Crystal record: Ca2VNi3O8 (P2/c)

The starting structure is that of CaNi2O4 (P2/c), with the Ni on one of its sites replaced by V.

Method
VASP relaxed the atoms and the lattice in PBE+U, with PBE PAW potentials (O, Ca_pv, V_pv, Ni_pv), a 520 eV cutoff, Gaussian smearing of 0.05 eV, U = 3.25 eV on V d, U = 6.2 eV on Ni d and 4×5×2 k-points along the computed cell's own vectors. r2SCAN was run once at that geometry, with no U, from the same starting spins. The spins are collinear and spin–orbit coupling is left out, so no moment has an orbital part. An atom's moment is the part within a sphere round it, so the atoms' moments needn't add up to the cell's. In a test, such moments on V to Ni lay typically 0.2 to 0.4 μB from measured ordered moments. In a test, a search of spin orders like the one below ended with antiparallel spins for three in four known antiferromagnets, and with parallel ones for seven in eight ferromagnets.

Computing times, on virtual CPUs of a shared server
Method | k-points | Work | Runs | Total CPU time
PBE+U (VASP) | 4×5×2 | 1 cell of 28 atoms, relaxed | 8 | 11 h
r2SCAN (VASP) | 4×5×2 | 1 cell of 28 atoms, fixed geometry | 1 | 2.5 h
A total includes any relaxation, mostly from another method's geometry, and further runs for band edges, spin states, other properties or references, whose cells and meshes can differ.

The PBE+U formation energy is against the pure elements, each relaxed by the same method but with no U on V or Ni. It includes the fitted corrections of Wang et al. (2021) that the Materials Project uses: −0.687 eV for each O, −1.700 eV for each V and −2.541 eV for each Ni. In a test on known compounds, such values lay typically 0.05 eV per atom from measured enthalpies, and over 0.18 in one case of ten. It doesn't show whether the crystal is stable against other compounds.

Results
Net spin moment of the 28-atom cell: PBE+U gives 10.00 μB, r2SCAN gives 9.99 μB
Formation energy: PBE+U gives −2.090 eV/atom
Volume: PBE+U gives 11.84 Å³ per atom

In PBE+U the state given has parallel spins, and a gap at the computed k-points. Its spins started with sizes of 3 μB on V and 3 μB on Ni. The crystal was first relaxed from a start with parallel spins, and two other patterns of signs were then tried at that geometry. The first state is the one given. The nearest other had antiparallel spins that cancel, and lay within 1 meV per atom of Ni of it, above or below. So small a difference leaves the true order open. The relaxation kept the symmetry of the atoms and their starting spins. Any distortions of under 0.02 Å were then averaged out.

Structure
The crystal is monoclinic, P2/c (No. 13), with a = 5.929 Å, b = 5.113 Å, c = 12.329 Å, β = 117.5°. These and the sites are of the conventional cell, and the computed one has 28 atoms.

Element | Site | Position | Spin moment in PBE+U (μB) | Spin moment in r2SCAN (μB)
O | 4g | 0.3118, 0.1544, 0.1024 | 0.03 | 0.08
O | 4g | 0.1670, 0.1573, 0.4107 | −0.05 | 0.03
O | 4g | 0.0944, 0.6912, 0.1027 | 0.05 | 0.09
O | 4g | 0.6061, 0.6825, 0.1020 | 0.00 | 0.10
Ca | 2f | 1/2, 0.1552, 3/4 | 0.03 | 0.03
Ca | 2e | 0, 0.4861, 1/4 | 0.00 | 0.00
V | 2a | 0, 0, 0 | 0.16 | 0.20
Ni | 4g | 0.2651, 0.4943, 0.0115 | 1.74 | 1.59
Ni | 2d | 1/2, 0, 0 | 1.29 | 0.93